Relaxed structures: Rb2MgH4

In Rb2MgH4, every Mg atom was replaced by Ca, Mn or Zn. Each began in the structure of Rb2MgH4, and the atoms and the lattice relaxed within its symmetry.

Rb2MgH4 (I4/mmm), relaxed in BEEF-vdW (VASP):
{"group": "I4/mmm", "cell": {"a": 4.211, "c": 14.376}, "sites": [["H", "4c", 0, 0.5, 0], ["H", "4e", 0, 0, 0.1396], ["Mg", "2a", 0, 0, 0], ["Rb", "4e", 0, 0, 0.3554]]}

Rb2CaH4 (I4/mmm), relaxed in PBEsol (our DFT code):
{"group": "I4/mmm", "cell": {"a": 4.438, "c": 14.579}, "sites": [["Ca", "2a", 0, 0, 0], ["H", "4c", 0, 0.5, 0], ["H", "4e", 0, 0, 0.1565], ["Rb", "4e", 0, 0, 0.3523]]}

Rb2CaH4 (I4/mmm), relaxed in BEEF-vdW (VASP):
{"group": "I4/mmm", "cell": {"a": 4.546, "c": 15.045}, "sites": [["Ca", "2a", 0, 0, 0], ["H", "4c", 0, 0.5, 0], ["H", "4e", 0, 0, 0.1551], ["Rb", "4e", 0, 0, 0.3513]]}

Rb2MnH4 (I4/mmm), spin-polarized, not the ground state, relaxed in BEEF-vdW (VASP) (doubtful: it relaxed to a cell whose proportions differ from the given one's by over 8%):
{"group": "I4/mmm", "cell": {"a": 4.204, "c": 14.42}, "sites": [["H", "4c", 0, 0.5, 0], ["H", "4e", 0, 0, 0.1347], ["Mn", "2a", 0, 0, 0], ["Rb", "4e", 0, 0, 0.3566]]}

Rb2MnH4 (I4/mmm), spin-polarized, not the ground state, relaxed in r2SCAN (VASP) (doubtful: it relaxed to a cell whose proportions differ from the given one's by over 8%):
{"group": "I4/mmm", "cell": {"a": 4.127, "c": 14.181}, "sites": [["H", "4c", 0, 0.5, 0], ["H", "4e", 0, 0, 0.1352], ["Mn", "2a", 0, 0, 0], ["Rb", "4e", 0, 0, 0.3565]]}

Rb2ZnH4 (I4/mmm), unstable to distortion according to a learned potential, relaxed in BEEF-vdW (VASP):
{"group": "I4/mmm", "cell": {"a": 4.175, "c": 13.908}, "sites": [["H", "4c", 0, 0.5, 0], ["H", "4e", 0, 0, 0.1297], ["Rb", "4e", 0, 0, 0.3607], ["Zn", "2a", 0, 0, 0]]}

Rb2ZnH4 (I4/mmm), unstable to distortion according to a learned potential, relaxed in r2SCAN (VASP):
{"group": "I4/mmm", "cell": {"a": 4.057, "c": 13.734}, "sites": [["H", "4c", 0, 0.5, 0], ["H", "4e", 0, 0, 0.1286], ["Rb", "4e", 0, 0, 0.3601], ["Zn", "2a", 0, 0, 0]]}

Rb2MnH4 (I4/mmm), held on the lattice of Rb2MgH4, spin-polarized, relaxed in PBEsol (our DFT code):
{"group": "I4/mmm", "cell": {"a": 4.112, "c": 13.994}, "sites": [["H", "4c", 0, 0.5, 0], ["H", "4e", 0, 0, 0.132], ["Mn", "2a", 0, 0, 0], ["Rb", "4e", 0, 0, 0.3572]]}

Rb2MnH4 (I4/mmm), held on the lattice of Rb2MgH4, spin-polarized, relaxed in BEEF-vdW (VASP):
{"group": "I4/mmm", "cell": {"a": 4.211, "c": 14.374}, "sites": [["H", "4c", 0, 0.5, 0], ["H", "4e", 0, 0, 0.1349], ["Mn", "2a", 0, 0, 0], ["Rb", "4e", 0, 0, 0.3565]]}

Rb2MnH4 (I4/mmm), held on the lattice of Rb2MgH4, spin-polarized, relaxed in r2SCAN (VASP):
{"group": "I4/mmm", "cell": {"a": 4.141, "c": 14.129}, "sites": [["H", "4c", 0, 0.5, 0], ["H", "4e", 0, 0, 0.1355], ["Mn", "2a", 0, 0, 0], ["Rb", "4e", 0, 0, 0.3565]]}
